Relaxed structures: TaMoFe4

In TaMoFe4, one Mo atom in 4 was replaced by Mn, W or Re. All runs used one cell of 24 atoms, in which the atoms and the lattice relaxed.

TaMoFe4 (F-43m), spin-polarized, relaxed in r2SCAN (VASP):
{"group": "F-43m", "cell": {"a": 6.822}, "sites": [["Fe", "16e", 0.1247, 0.1247, 0.3753], ["Mo", "4d", 0.25, 0.25, 0.75], ["Ta", "4a", 0, 0, 0]]}

Mn substituting for Mo in TaMoFe4 (F-43m), 1 in 4, spin-polarized, relaxed in r2SCAN (VASP):
{"group": "P-43m", "cell": {"a": 6.812}, "sites": [["Fe", "4e", 0.1256, 0.1256, 0.1256], ["Fe", "12i", 0.1265, 0.3756, 0.3756], ["Mn", "1b", 0.5, 0.5, 0.5], ["Mo", "3d", 0, 0, 0.5], ["Ta", "4e", 0.2509, 0.2509, 0.7491]]}

Mn substituting for Mo in TaMoFe4 (F-43m), 1 in 4, spin-polarized, relaxed in PBEsol (VASP):
{"group": "P-43m", "cell": {"a": 6.618}, "sites": [["Fe", "4e", 0.1241, 0.1241, 0.1241], ["Fe", "12i", 0.1255, 0.3742, 0.3742], ["Mn", "1b", 0.5, 0.5, 0.5], ["Mo", "3d", 0, 0, 0.5], ["Ta", "4e", 0.2547, 0.2547, 0.7453]]}

W substituting for Mo in TaMoFe4 (F-43m), 1 in 4, spin-polarized, relaxed in r2SCAN (VASP):
{"group": "P-43m", "cell": {"a": 6.818}, "sites": [["Fe", "4e", 0.1254, 0.1254, 0.1254], ["Fe", "12i", 0.1257, 0.3749, 0.3749], ["Mo", "3d", 0, 0, 0.5], ["Ta", "4e", 0.2497, 0.2497, 0.7503], ["W", "1b", 0.5, 0.5, 0.5]]}

W substituting for Mo in TaMoFe4 (F-43m), 1 in 4, spin-polarized, relaxed in PBEsol (VASP):
{"group": "P-43m", "cell": {"a": 6.628}, "sites": [["Fe", "4e", 0.1248, 0.1248, 0.1248], ["Fe", "12i", 0.1254, 0.3756, 0.3756], ["Mo", "3d", 0, 0, 0.5], ["Ta", "4e", 0.249, 0.249, 0.751], ["W", "1b", 0.5, 0.5, 0.5]]}

Re substituting for Mo in TaMoFe4 (F-43m), 1 in 4, spin-polarized, relaxed in r2SCAN (VASP):
{"group": "P-43m", "cell": {"a": 6.815}, "sites": [["Fe", "4e", 0.1253, 0.1253, 0.1253], ["Fe", "12i", 0.1256, 0.375, 0.375], ["Mo", "3d", 0, 0, 0.5], ["Re", "1b", 0.5, 0.5, 0.5], ["Ta", "4e", 0.252, 0.252, 0.748]]}

Re substituting for Mo in TaMoFe4 (F-43m), 1 in 4, spin-polarized, relaxed in PBEsol (VASP):
{"group": "P-43m", "cell": {"a": 6.62}, "sites": [["Fe", "4e", 0.1244, 0.1244, 0.1244], ["Fe", "12i", 0.1253, 0.3752, 0.3752], ["Mo", "3d", 0, 0, 0.5], ["Re", "1b", 0.5, 0.5, 0.5], ["Ta", "4e", 0.2525, 0.2525, 0.7475]]}
